Mg3Cd3As4 (P-43m)

This crystal was built from Zn3P2 (Pn-3m) by replacing Zn by Mg, then replacing P by As, then replacing 50% of the Mg by Cd in an ordered pattern.

The geometry is from r2SCAN (our DFT code, 500 eV cutoff) under symmetry constraints. Single-point runs followed with the hybrid HSEsol (VASP). Values from PBE (our DFT code) and the machine-learned potential PET-OMat-S follow a separate relaxation.

Computing times, on virtual CPUs of a shared Intel Xeon (Granite Rapids) server
Method | k-points | One run
r2SCAN (our DFT code) | 4×4×4 | 12 s on 8 CPUs
r2SCAN (VASP) | 4×4×4 | not given
PBE (our DFT code) | 4×4×4 | 38 s on 1 CPU
r2SCAN+D4 (our DFT code) | 4×4×4 | 62 s on 1 CPU
HSEsol (VASP) | 2×2×2 | not given
PET-OMat-S | n/a | under 1 s on 1 CPU
One run is the wall time to compute the 10-atom cell from scratch, at fixed geometry with those k-points, plus any analysis of its bands, orbitals and charges, which differs between methods.

The crystal is cubic (P-43m). Its primitive cell in POSCAR format:
Mg3Cd3As4
1.0
6.2492 0 0
0 6.2492 0
0 0 6.2492
As Cd Mg
4 3 3
Direct
0.2377 0.7623 0.7623
0.7623 0.7623 0.2377
0.7623 0.2377 0.7623
0.2377 0.2377 0.2377
0.5 0 0.5
0.5 0.5 0
0 0.5 0.5
0 0.5 0
0 0 0.5
0.5 0 0

Band gap (eV): r2SCAN gives 0.40, HSEsol gives 0.56, PBE gives 0.00
Formation energy (eV/atom): r2SCAN gives −0.327, PBE gives −0.217, PET-OMat-S gives −0.201
Volume per atom (Å³): r2SCAN gives 24.40, PBE gives 25.23, PET-OMat-S gives 25.36
Harmonic-mean electron mass (m_e): r2SCAN gives 0.054
Harmonic-mean hole mass (m_e): r2SCAN gives 0.16

In r2SCAN the gap is direct; the valence edge is mainly As p; the conduction edge is mainly As s and Cd s.

At 0 K, PBE finds it unstable, with imaginary vibration at the zone centre (down to 41i cm⁻¹).